Relaxed structures: Al2SSe2

One point defect at a time was put into Al2SSe2: Al vacancy; S vacancy. The perfect cell has 30 atoms. Its lattice was held, and the atoms relaxed.

Al2SSe2 (I41md), relaxed in r2SCAN+D4 (our DFT code):
{"group": "I4_1md", "cell": {"a": 6.949, "c": 11.12}, "sites": [["Al", "8b", 0, 0.234, 0.9999], ["S", "4a", 0, 0, 0.6414], ["Se", "8b", 0, 0.2444, 0.216]]}

A neutral Al vacancy in Al2SSe2 (I41md), 30-atom cell, relaxed in r2SCAN (our DFT code):
29
Lattice="-6.9832 0 0 0 -6.9832 0 -3.4916 -3.4916 16.8357" pbc="T T T"
Al -6.983 -1.369 0.313
S -3.492 -3.007 1.617
Se -6.983 -4.631 1.776
Se -6.983 -1.245 2.739
Al -5.338 -3.081 2.801
Al -1.646 -3.081 2.801
S -3.492 -7.131 4.379
Se -5.28 -3.601 5.157
Se -1.704 -3.601 5.157
Al -3.492 -5.236 5.508
Al -3.492 -1.985 5.613
S -6.983 -7.104 7.157
Se -3.492 -5.318 7.927
Se -3.492 -1.892 8.006
Al -5.127 -7.089 8.357
Al -1.856 -7.089 8.357
S -6.983 -3.622 9.949
Se -8.756 -7.102 10.763
Se -5.21 -7.102 10.763
Al -6.983 -8.75 11.148
Al -6.983 -5.465 11.167
S -3.492 -3.74 12.829
Se -6.983 -8.869 13.552
Se -6.983 -5.398 13.575
Al -8.65 -3.644 14.071
Al -5.317 -3.644 14.071
Se -8.673 -3.476 16.427
Se -5.293 -3.476 16.427
S -3.492 -7.06 16.636

A neutral Al vacancy in Al2SSe2 (I41md), 30-atom cell, relaxed in PBEsol (our DFT code):
29
Lattice="-6.9387 0 0 0 -6.9387 0 -3.4693 -3.4693 16.7163" pbc="T T T"
Al -6.939 -1.337 0.327
S -3.469 -2.955 1.558
Se -6.939 -4.606 1.761
Al -5.299 -3.041 2.777
Al -1.64 -3.041 2.777
Se -6.939 -1.199 2.754
S -3.469 -7.136 4.299
Se -5.27 -3.613 5.126
Se -1.668 -3.613 5.126
Al -3.469 -5.242 5.444
Al -3.469 -2.01 5.576
S -6.939 -7.078 7.063
Se -3.469 -5.279 7.865
Se -3.469 -1.921 7.975
Al -5.097 -7.058 8.291
Al -1.841 -7.058 8.291
S -6.939 -3.594 9.837
Se -8.724 -7.051 10.701
Se -5.153 -7.051 10.701
Al -6.939 -8.692 11.063
Al -6.939 -5.421 11.086
S -3.469 -3.731 12.72
Se -6.939 -8.782 13.471
Se -6.939 -5.377 13.5
Al -8.6 -3.611 13.991
Al -5.277 -3.611 13.991
Se -8.594 -3.408 16.346
Se -5.283 -3.408 16.346
S -3.469 -7.004 16.511

A neutral Al vacancy in Al2SSe2 (I41md), 30-atom cell, relaxed in r2SCAN+D4 (our DFT code):
29
Lattice="-6.9487 0 0 0 -6.9487 0 -3.4744 -3.4744 16.6795" pbc="T T T"
Al -6.949 -1.346 0.317
S -3.474 -3.012 1.569
Se -6.949 -4.614 1.739
Se -6.949 -1.231 2.737
Al -5.311 -3.069 2.765
Al -1.638 -3.069 2.765
S -3.474 -7.12 4.311
Se -5.263 -3.606 5.111
Se -1.686 -3.606 5.111
Al -3.474 -5.231 5.444
Al -3.474 -1.997 5.56
S -6.949 -7.077 7.065
Se -3.474 -5.293 7.856
Se -3.474 -1.901 7.947
Al -5.103 -7.06 8.276
Al -1.846 -7.06 8.276
S -6.949 -3.6 9.834
Se -8.721 -7.062 10.676
Se -5.176 -7.062 10.676
Al -6.949 -8.703 11.043
Al -6.949 -5.431 11.067
S -3.474 -3.715 12.702
Se -6.949 -8.803 13.442
Se -6.949 -5.368 13.471
Al -8.609 -3.61 13.955
Al -5.288 -3.61 13.955
Se -8.619 -3.432 16.305
Se -5.279 -3.432 16.305
S -3.474 -7.01 16.451

A neutral Al vacancy in Al2SSe2 (I41md), 30-atom cell, relaxed in LDA (CP2K):
29
Lattice="-6.8659 0 0 0 -6.8659 0 -3.433 -3.433 16.4788" pbc="T T T"
Al -6.866 -1.322 0.322
S -3.433 -2.945 1.504
Se -6.866 -4.573 1.727
Al -5.238 -3.023 2.728
Al -1.628 -3.023 2.728
Se -6.866 -1.193 2.729
S -3.433 -7.085 4.216
Se -5.22 -3.596 5.057
Se -1.645 -3.596 5.057
Al -3.433 -5.208 5.355
Al -3.433 -2.007 5.502
S -6.866 -7.015 6.936
Se -3.433 -5.23 7.756
Se -3.433 -1.917 7.879
Al -5.048 -6.992 8.17
Al -1.818 -6.992 8.17
S -6.866 -3.544 9.677
Se -8.637 -6.966 10.56
Se -5.095 -6.966 10.56
Al -6.866 -8.592 10.909
Al -6.866 -5.347 10.933
S -3.433 -3.679 12.531
Se -6.866 -8.661 13.297
Se -6.866 -5.302 13.328
Al -8.513 -3.547 13.802
Al -5.219 -3.547 13.802
Se -8.501 -10.216 16.141
Se -5.231 -10.216 16.141
S -3.433 -6.928 16.242

A neutral S vacancy in Al2SSe2 (I41md), 30-atom cell, relaxed in r2SCAN (our DFT code):
29
Lattice="-6.9832 0 0 0 -6.9832 0 -3.4916 -3.4916 16.8357" pbc="T T T"
Al -6.983 -5.364 0.023
Al -6.983 -1.619 0.023
S -3.492 -3.492 1.624
Se -6.983 -5.27 2.431
Se -6.983 -1.713 2.431
Al -5.352 -3.492 2.814
Al -1.631 -3.492 2.814
S -3.492 -6.983 4.422
Se -5.269 -3.492 5.225
Se -1.714 -3.492 5.225
Al -3.492 -5.122 5.611
Al -3.492 -1.861 5.611
S -6.983 -6.983 7.221
Se -3.492 -5.207 8.022
Se -3.492 -1.776 8.022
Al -5.124 -6.983 8.412
Al -1.859 -6.983 8.412
S -6.983 -3.492 10.015
Se -8.757 -6.983 10.821
Se -5.209 -6.983 10.821
Al -6.983 -8.623 11.229
Al -6.983 -5.344 11.229
Se -6.983 -8.752 13.614
Se -6.983 -5.214 13.614
Al -8.808 -3.492 14
Al -5.158 -3.492 14
S -3.492 -6.983 15.676
Se -8.69 -3.492 16.441
Se -5.276 -3.492 16.441

A neutral S vacancy in Al2SSe2 (I41md), 30-atom cell, relaxed in PBEsol (our DFT code):
29
Lattice="-6.9387 0 0 0 -6.9387 0 -3.4693 -3.4693 16.7163" pbc="T T T"
Al -6.939 -5.329 0.02
Al -6.939 -1.61 0.02
S -3.469 -3.469 1.573
Se -6.939 -5.261 2.431
Se -6.939 -1.678 2.431
Al -5.315 -3.469 2.791
Al -1.624 -3.469 2.791
S -3.469 -6.939 4.351
Se -5.259 -3.469 5.205
Se -1.679 -3.469 5.205
Al -3.469 -5.093 5.569
Al -3.469 -1.846 5.569
S -6.939 -6.939 7.132
Se -3.469 -5.15 7.983
Se -3.469 -1.789 7.983
Al -5.094 -6.939 8.351
Al -1.845 -6.939 8.351
S -6.939 -3.469 9.906
Se -8.725 -6.939 10.764
Se -5.152 -6.939 10.764
Al -6.939 -8.571 11.149
Al -6.939 -5.306 11.149
Se -6.939 -8.682 13.536
Se -6.939 -5.195 13.536
Al -8.767 -3.469 13.901
Al -5.11 -3.469 13.901
S -3.469 -6.939 15.524
Se -8.608 -3.469 16.34
Se -5.27 -3.469 16.34

A neutral S vacancy in Al2SSe2 (I41md), 30-atom cell, relaxed in r2SCAN+D4 (our DFT code):
29
Lattice="-6.9487 0 0 0 -6.9487 0 -3.4744 -3.4744 16.6795" pbc="T T T"
Al -6.949 -5.338 0.023
Al -6.949 -1.611 0.023
S -3.474 -3.474 1.584
Se -6.949 -5.253 2.424
Se -6.949 -1.695 2.424
Al -5.324 -3.474 2.786
Al -1.624 -3.474 2.786
S -3.474 -6.949 4.353
Se -5.252 -3.474 5.19
Se -1.697 -3.474 5.19
Al -3.474 -5.098 5.555
Al -3.474 -1.85 5.555
S -6.949 -6.949 7.125
Se -3.474 -5.173 7.959
Se -3.474 -1.776 7.959
Al -5.1 -6.949 8.33
Al -1.849 -6.949 8.33
S -6.949 -3.474 9.895
Se -8.722 -6.949 10.732
Se -5.175 -6.949 10.732
Al -6.949 -8.582 11.122
Al -6.949 -5.315 11.122
Se -6.949 -8.704 13.5
Se -6.949 -5.194 13.5
Al -8.773 -3.474 13.87
Al -5.125 -3.474 13.87
S -3.474 -6.949 15.508
Se -8.637 -3.474 16.302
Se -5.26 -3.474 16.302

A neutral S vacancy in Al2SSe2 (I41md), 30-atom cell, relaxed in LDA (CP2K):
29
Lattice="-6.8659 0 0 0 -6.8659 0 -3.433 -3.433 16.4788" pbc="T T T"
Al -6.866 -5.271 0.023
Al -6.866 -1.595 0.023
S -3.433 -3.433 1.527
Se -6.866 -5.211 2.412
Se -6.866 -1.655 2.412
Al -5.256 -3.433 2.751
Al -1.61 -3.433 2.751
S -3.433 -6.866 4.262
Se -5.209 -3.433 5.143
Se -1.657 -3.433 5.143
Al -3.433 -5.043 5.485
Al -3.433 -1.823 5.485
S -6.866 -6.866 7
Se -3.433 -5.091 7.878
Se -3.433 -1.775 7.878
Al -5.044 -6.866 8.225
Al -1.822 -6.866 8.225
S -6.866 -3.433 9.74
Se -8.637 -6.866 10.617
Se -5.095 -6.866 10.617
Al -6.866 -8.485 10.987
Al -6.866 -5.247 10.987
Se -6.866 -8.581 13.355
Se -6.866 -5.15 13.355
Al -8.674 -3.433 13.707
Al -5.058 -3.433 13.707
S -3.433 -6.866 15.286
Se -8.511 -3.433 16.126
Se -5.221 -3.433 16.126
